Relaxed structures: Ta2Sn3S2Se8

In Ta2Sn3S2Se8, one S atom in 6 (next to 3 Ta) was replaced by N, P or Br. All runs used one cell of 45 atoms, in which the atoms and the lattice relaxed.

Ta2Sn3S2Se8 (P3m1), relaxed in r2SCAN+D3(BJ):
{"group": "P3m1", "cell": {"a": 3.664, "c": 30.932}, "sites": [["S", "1b", "1/3", "2/3", 0.0509], ["S", "1c", "2/3", "1/3", 0.5492], ["Se", "1b", "1/3", "2/3", 0.2461], ["Se", "1b", "1/3", "2/3", 0.4496], ["Se", "1b", "1/3", "2/3", 0.6491], ["Se", "1b", "1/3", "2/3", 0.8568], ["Se", "1c", "2/3", "1/3", 0.1457], ["Se", "1c", "2/3", "1/3", 0.3445], ["Se", "1c", "2/3", "1/3", 0.7517], ["Se", "1c", "2/3", "1/3", 0.9559], ["Sn", "1a", 0, 0, 0.3971], ["Sn", "1a", 0, 0, 0.5967], ["Sn", "1a", 0, 0, 0.8043], ["Ta", "1a", 0, 0, 0.0067], ["Ta", "1a", 0, 0, 0.1959]]}

Ta2Sn3S2Se8 (P3m1), relaxed in rVV10:
{"group": "P3m1", "cell": {"a": 3.739, "c": 30.706}, "sites": [["S", "1b", "1/3", "2/3", 0.0512], ["S", "1c", "2/3", "1/3", 0.5475], ["Se", "1b", "1/3", "2/3", 0.2474], ["Se", "1b", "1/3", "2/3", 0.4521], ["Se", "1b", "1/3", "2/3", 0.6507], ["Se", "1b", "1/3", "2/3", 0.8582], ["Se", "1c", "2/3", "1/3", 0.1449], ["Se", "1c", "2/3", "1/3", 0.3434], ["Se", "1c", "2/3", "1/3", 0.7494], ["Se", "1c", "2/3", "1/3", 0.9546], ["Sn", "1a", 0, 0, 0.3979], ["Sn", "1a", 0, 0, 0.5965], ["Sn", "1a", 0, 0, 0.8037], ["Ta", "1a", 0, 0, 0.0066], ["Ta", "1a", 0, 0, 0.1962]]}

Ta2Sn3S2Se8 (P3m1), relaxed in HSE06+D3(BJ):
{"group": "P3m1", "cell": {"a": 3.608, "c": 29.731}, "sites": [["S", "1b", "1/3", "2/3", 0.0532], ["S", "1c", "2/3", "1/3", 0.5476], ["Se", "1b", "1/3", "2/3", 0.2484], ["Se", "1b", "1/3", "2/3", 0.451], ["Se", "1b", "1/3", "2/3", 0.6513], ["Se", "1b", "1/3", "2/3", 0.8594], ["Se", "1c", "2/3", "1/3", 0.143], ["Se", "1c", "2/3", "1/3", 0.3419], ["Se", "1c", "2/3", "1/3", 0.7501], ["Se", "1c", "2/3", "1/3", 0.9534], ["Sn", "1a", 0, 0, 0.3965], ["Sn", "1a", 0, 0, 0.5969], ["Sn", "1a", 0, 0, 0.8048], ["Ta", "1a", 0, 0, 0.0067], ["Ta", "1a", 0, 0, 0.1957]]}

N substituting for S (next to 3 Ta) in Ta2Sn3S2Se8 (P3m1), 1 in 6, relaxed in r2SCAN+D3(BJ):
{"group": "P31m", "cell": {"a": 6.359, "c": 30.789}, "sites": [["N", "1a", 0, 0, 0.9641], ["S", "2b", "1/3", "2/3", 0.9494], ["S", "3c", 0, 0.3333, 0.4507], ["Se", "1a", 0, 0, 0.1416], ["Se", "1a", 0, 0, 0.3505], ["Se", "1a", 0, 0, 0.5509], ["Se", "1a", 0, 0, 0.7551], ["Se", "2b", "1/3", "2/3", 0.1418], ["Se", "2b", "1/3", "2/3", 0.3505], ["Se", "2b", "1/3", "2/3", 0.5509], ["Se", "2b", "1/3", "2/3", 0.755], ["Se", "3c", 0, 0.3323, 0.8558], ["Se", "3c", 0, 0.3332, 0.2472], ["Se", "3c", 0, 0.3333, 0.6563], ["Se", "3c", 0, 0.3391, 0.0414], ["Sn", "3c", 0, 0.6667, 0.6035], ["Sn", "3c", 0, 0.6667, 0.403], ["Sn", "3c", 0, 0.6667, 0.1945], ["Ta", "3c", 0, 0.6658, 0.8054], ["Ta", "3c", 0, 0.7086, 0.9897]]}

N substituting for S (next to 3 Ta) in Ta2Sn3S2Se8 (P3m1), 1 in 6, relaxed in rVV10:
{"group": "P31m", "cell": {"a": 6.495, "c": 30.492}, "sites": [["N", "1a", 0, 0, 0.9635], ["S", "2b", "1/3", "2/3", 0.9499], ["S", "3c", 0, 0.6666, 0.4524], ["Se", "1a", 0, 0, 0.14], ["Se", "1a", 0, 0, 0.3487], ["Se", "1a", 0, 0, 0.5482], ["Se", "1a", 0, 0, 0.7542], ["Se", "2b", "1/3", "2/3", 0.1403], ["Se", "2b", "1/3", "2/3", 0.3486], ["Se", "2b", "1/3", "2/3", 0.5482], ["Se", "2b", "1/3", "2/3", 0.7539], ["Se", "3c", 0, 0.6629, 0.0426], ["Se", "3c", 0, 0.6667, 0.6574], ["Se", "3c", 0, 0.6668, 0.2496], ["Se", "3c", 0, 0.6681, 0.8569], ["Sn", "3c", 0, 0.3333, 0.4031], ["Sn", "3c", 0, 0.3333, 0.195], ["Sn", "3c", 0, 0.3334, 0.6026], ["Ta", "3c", 0, 0.2883, 0.9894], ["Ta", "3c", 0, 0.3347, 0.8054]]}

N substituting for S (next to 3 Ta) in Ta2Sn3S2Se8 (P3m1), 1 in 6, relaxed in HSE06+D3(BJ):
{"group": "P31m", "cell": {"a": 6.258, "c": 29.617}, "sites": [["N", "1a", 0, 0, 0.9634], ["S", "2b", "1/3", "2/3", 0.9465], ["S", "3c", 0, 0.3333, 0.4523], ["Se", "1a", 0, 0, 0.1392], ["Se", "1a", 0, 0, 0.3483], ["Se", "1a", 0, 0, 0.5492], ["Se", "1a", 0, 0, 0.7528], ["Se", "2b", "1/3", "2/3", 0.1396], ["Se", "2b", "1/3", "2/3", 0.3482], ["Se", "2b", "1/3", "2/3", 0.5492], ["Se", "2b", "1/3", "2/3", 0.7522], ["Se", "3c", 0, 0.3308, 0.8581], ["Se", "3c", 0, 0.3332, 0.6587], ["Se", "3c", 0, 0.3333, 0.249], ["Se", "3c", 0, 0.3411, 0.0441], ["Sn", "3c", 0, 0.6666, 0.6038], ["Sn", "3c", 0, 0.6667, 0.4029], ["Sn", "3c", 0, 0.6669, 0.1943], ["Ta", "3c", 0, 0.6635, 0.8052], ["Ta", "3c", 0, 0.7043, 0.9902]]}

P substituting for S (next to 3 Ta) in Ta2Sn3S2Se8 (P3m1), 1 in 6, relaxed in r2SCAN+D3(BJ):
{"group": "P31m", "cell": {"a": 6.358, "c": 30.875}, "sites": [["P", "1a", 0, 0, 0.9465], ["S", "2b", "1/3", "2/3", 0.9495], ["S", "3c", 0, 0.3333, 0.4509], ["Se", "1a", 0, 0, 0.1428], ["Se", "1a", 0, 0, 0.351], ["Se", "1a", 0, 0, 0.5509], ["Se", "1a", 0, 0, 0.7549], ["Se", "2b", "1/3", "2/3", 0.1429], ["Se", "2b", "1/3", "2/3", 0.351], ["Se", "2b", "1/3", "2/3", 0.5509], ["Se", "2b", "1/3", "2/3", 0.7542], ["Se", "3c", 0, 0.3316, 0.8549], ["Se", "3c", 0, 0.3333, 0.248], ["Se", "3c", 0, 0.3333, 0.6561], ["Se", "3c", 0, 0.3362, 0.0434], ["Sn", "3c", 0, 0.6666, 0.6034], ["Sn", "3c", 0, "2/3", 0.4034], ["Sn", "3c", 0, 0.6667, 0.1954], ["Ta", "3c", 0, 0.6636, 0.8047], ["Ta", "3c", 0, 0.6851, 0.992]]}

P substituting for S (next to 3 Ta) in Ta2Sn3S2Se8 (P3m1), 1 in 6, relaxed in rVV10:
{"group": "P31m", "cell": {"a": 6.487, "c": 30.664}, "sites": [["P", "1a", 0, 0, 0.9463], ["S", "2b", "1/3", "2/3", 0.9498], ["S", "3c", 0, 0.3333, 0.4526], ["Se", "1a", 0, 0, 0.1418], ["Se", "1a", 0, 0, 0.3494], ["Se", "1a", 0, 0, 0.5481], ["Se", "1a", 0, 0, 0.7533], ["Se", "2b", "1/3", "2/3", 0.1419], ["Se", "2b", "1/3", "2/3", 0.3494], ["Se", "2b", "1/3", "2/3", 0.548], ["Se", "2b", "1/3", "2/3", 0.7526], ["Se", "3c", 0, 0.3318, 0.8553], ["Se", "3c", 0, 0.3332, 0.6568], ["Se", "3c", 0, 0.3333, 0.2507], ["Se", "3c", 0, 0.3356, 0.0451], ["Sn", "3c", 0, 0.6666, 0.6022], ["Sn", "3c", 0, "2/3", 0.4036], ["Sn", "3c", 0, 0.6667, 0.1963], ["Ta", "3c", 0, 0.6637, 0.804], ["Ta", "3c", 0, 0.6867, 0.9926]]}

P substituting for S (next to 3 Ta) in Ta2Sn3S2Se8 (P3m1), 1 in 6, relaxed in HSE06+D3(BJ):
{"group": "P31m", "cell": {"a": 6.258, "c": 29.662}, "sites": [["P", "1a", 0, 0, 0.0561], ["S", "2b", "1/3", "2/3", 0.0532], ["S", "3c", 0, 0.6667, 0.5474], ["Se", "1a", 0, 0, 0.2469], ["Se", "1a", 0, 0, 0.4507], ["Se", "1a", 0, 0, 0.6512], ["Se", "1a", 0, 0, 0.8597], ["Se", "2b", "1/3", "2/3", 0.2484], ["Se", "2b", "1/3", "2/3", 0.4507], ["Se", "2b", "1/3", "2/3", 0.6512], ["Se", "2b", "1/3", "2/3", 0.8595], ["Se", "3c", 0, 0.6628, 0.9543], ["Se", "3c", 0, 0.6667, 0.7502], ["Se", "3c", 0, 0.6669, 0.3414], ["Se", "3c", 0, 0.6706, 0.1423], ["Sn", "3c", 0, 0.3332, 0.8049], ["Sn", "3c", 0, 0.3333, 0.5967], ["Sn", "3c", 0, 0.3334, 0.3961], ["Ta", "3c", 0, 0.3163, 0.008], ["Ta", "3c", 0, 0.3397, 0.1951]]}

Br substituting for S (next to 3 Ta) in Ta2Sn3S2Se8 (P3m1), 1 in 6, relaxed in r2SCAN+D3(BJ):
{"group": "P31m", "cell": {"a": 6.376, "c": 30.99}, "sites": [["Br", "1a", 0, 0, 0.9487], ["S", "2b", "1/3", "2/3", 0.9493], ["S", "3c", 0, 0.3333, 0.4508], ["Se", "1a", 0, 0, 0.1448], ["Se", "1a", 0, 0, 0.3515], ["Se", "1a", 0, 0, 0.55], ["Se", "1a", 0, 0, 0.7523], ["Se", "2b", "1/3", "2/3", 0.1444], ["Se", "2b", "1/3", "2/3", 0.3515], ["Se", "2b", "1/3", "2/3", 0.5501], ["Se", "2b", "1/3", "2/3", 0.7527], ["Se", "3c", 0, 0.311, 0.0449], ["Se", "3c", 0, 0.3334, 0.2491], ["Se", "3c", 0, 0.3334, 0.6546], ["Se", "3c", 0, 0.3346, 0.8523], ["Sn", "3c", 0, 0.6663, 0.1968], ["Sn", "3c", 0, 0.6667, 0.4036], ["Sn", "3c", 0, 0.6667, 0.6022], ["Ta", "3c", 0, 0.6129, 0.9963], ["Ta", "3c", 0, 0.6688, 0.8024]]}

Br substituting for S (next to 3 Ta) in Ta2Sn3S2Se8 (P3m1), 1 in 6, relaxed in rVV10:
{"group": "P31m", "cell": {"a": 6.508, "c": 30.752}, "sites": [["Br", "1a", 0, 0, 0.9479], ["S", "2b", "1/3", "2/3", 0.9486], ["S", "3c", 0, 0.3333, 0.4526], ["Se", "1a", 0, 0, 0.1439], ["Se", "1a", 0, 0, 0.3499], ["Se", "1a", 0, 0, 0.5473], ["Se", "1a", 0, 0, 0.7508], ["Se", "2b", "1/3", "2/3", 0.1434], ["Se", "2b", "1/3", "2/3", 0.3499], ["Se", "2b", "1/3", "2/3", 0.5473], ["Se", "2b", "1/3", "2/3", 0.7514], ["Se", "3c", 0, 0.3103, 0.0461], ["Se", "3c", 0, 0.3332, 0.2518], ["Se", "3c", 0, 0.3334, 0.6555], ["Se", "3c", 0, 0.3348, 0.853], ["Sn", "3c", 0, 0.6661, 0.1978], ["Sn", "3c", 0, 0.6667, 0.4038], ["Sn", "3c", 0, 0.6667, 0.6012], ["Ta", "3c", 0, 0.6111, 0.9965], ["Ta", "3c", 0, 0.669, 0.8021]]}

Br substituting for S (next to 3 Ta) in Ta2Sn3S2Se8 (P3m1), 1 in 6, relaxed in HSE06+D3(BJ):
{"group": "P31m", "cell": {"a": 6.281, "c": 29.776}, "sites": [["Br", "1a", 0, 0, 0.0521], ["S", "2b", "1/3", "2/3", 0.0534], ["S", "3c", 0, 0.3333, 0.5477], ["Se", "1a", 0, 0, 0.2503], ["Se", "1a", 0, 0, 0.4515], ["Se", "1a", 0, 0, 0.6508], ["Se", "1a", 0, 0, 0.8575], ["Se", "2b", "1/3", "2/3", 0.2494], ["Se", "2b", "1/3", "2/3", 0.4515], ["Se", "2b", "1/3", "2/3", 0.6508], ["Se", "2b", "1/3", "2/3", 0.8581], ["Se", "3c", 0, 0.3098, 0.9528], ["Se", "3c", 0, 0.3333, 0.7493], ["Se", "3c", 0, 0.3335, 0.3429], ["Se", "3c", 0, 0.3357, 0.1451], ["Sn", "3c", 0, 0.666, 0.8036], ["Sn", "3c", 0, 0.6667, 0.5967], ["Sn", "3c", 0, 0.6667, 0.3973], ["Ta", "3c", 0, 0.6126, 0.0037], ["Ta", "3c", 0, 0.6702, 0.1974]]}
